Relaxed structures: Cu7Zn

In Cu7Zn, one Cu atom in 28 (site 1 of 5) was replaced by Fe or Cd. All runs used one cell of 32 atoms, in which the atoms and the lattice relaxed.

Fe substituting for Cu (site 1 of 5) in Cu7Zn (P2/m), 1 in 28, spin-polarized, relaxed in PBEsol:
{"group": "C2/m", "cell": {"a": 8.774, "b": 10.183, "c": 8.771, "beta": 109.33}, "sites": [["Cu", "2b", 0, 0.5, 0], ["Cu", "2c", 0, 0, 0.5], ["Cu", "2d", 0, 0.5, 0.5], ["Cu", "4g", 0, 0.2497, 0], ["Cu", "4h", 0, 0.2505, 0.5], ["Cu", "4i", 0.2492, 0, 0.7472], ["Cu", "4i", 0.2499, 0.5, 0.7478], ["Cu", "8j", 0.001, 0.1247, 0.2515], ["Cu", "8j", 0.0022, 0.375, 0.2521], ["Cu", "8j", 0.2493, 0.2505, 0.747], ["Cu", "8j", 0.2497, 0.125, 0.5], ["Fe", "2a", 0, 0, 0], ["Zn", "8j", 0.25, 0.3752, 0.0001]]}

Cd substituting for Cu (site 1 of 5) in Cu7Zn (P2/m), 1 in 28, relaxed in PBEsol:
{"group": "C2/m", "cell": {"a": 8.817, "b": 10.316, "c": 8.789, "beta": 108.81}, "sites": [["Cd", "2a", 0, 0, 0], ["Cu", "2b", 0, 0.5, 0], ["Cu", "2c", 0, 0, 0.5], ["Cu", "2d", 0, 0.5, 0.5], ["Cu", "4g", 0, 0.253, 0], ["Cu", "4h", 0, 0.2532, 0.5], ["Cu", "4i", 0.2433, 0.5, 0.7402], ["Cu", "4i", 0.2478, 0, 0.7475], ["Cu", "8j", 0.0011, 0.1288, 0.2592], ["Cu", "8j", 0.0039, 0.3759, 0.2529], ["Cu", "8j", 0.2494, 0.252, 0.7463], ["Cu", "8j", 0.2494, 0.1252, 0.5021], ["Zn", "8j", 0.241, 0.3722, 0.9998]]}
